Crystal record: V8Ga4B3C (R3m)

V8Ga4B3C was derived from V2GaC (R3m) by replacing 75% of the C by B in an ordered pattern.

How was it computed?
r2SCAN: meta-GGA DFT (VASP), gave the structure
SevenNet-l3i5: machine-learned potential, relaxed for itself

Computing times, on virtual CPUs of a shared Intel Xeon server
Method | k-points | One run
r2SCAN (VASP) | 6×6×6 | 5.1 min on 8 CPUs
MS-B86bl (VASP) | 6×6×6 | 4.1 min on 6 CPUs
SevenNet-l3i5 | n/a | 1.3 s on 1 CPU
One run is the wall time to compute the 16-atom cell from scratch, at fixed geometry with those k-points, plus any analysis of its bands, orbitals and charges, which differs between methods.

The formation energy's elemental references include diamond-cubic C. The density of states is a broadened average over interpolated bands, and can be 20% or more from the value at the Fermi level itself.

Where are the atoms?
data_V8Ga4B3C
_symmetry_space_group_name_H-M 'R3m'
_symmetry_Int_Tables_number 160
_cell_length_a 5.879
_cell_length_b 5.879
_cell_length_c 19.584
_cell_angle_alpha 90
_cell_angle_beta 90
_cell_angle_gamma 120
loop_
_atom_site_label
_atom_site_fract_x
_atom_site_fract_y
_atom_site_fract_z
B1 0.334 0.167 0.2766
C1 0 0 0.6101
V1 0 0 0.0035
V2 0.5029 0.0057 0.0015
V3 0.0079 0.504 0.2176
V4 0 0 0.216
Ga1 0.3367 0.1683 0.1096
Ga2 0 0 0.4408

What does the calculation predict?
Property | Method and value
Formation energy (eV/atom) | r2SCAN gives −0.447, SevenNet-l3i5 gives −0.375
Volume per atom (Å³) | r2SCAN gives 12.21, SevenNet-l3i5 gives 12.32
Bulk modulus (GPa) | SevenNet-l3i5 gives 138
Density of states within 0.4 eV of E_F (states/eV per atom) | r2SCAN gives 0.48

It has no band gap in r2SCAN, and the states at the Fermi level are mainly V d.

What is known of its stability?
At 0 K, SevenNet-l3i5 finds no imaginary vibration in a supercell of 64 atoms. Its r2SCAN energy of mixing from V2GaC and V2GaB in the R3m structure is −8 meV/atom.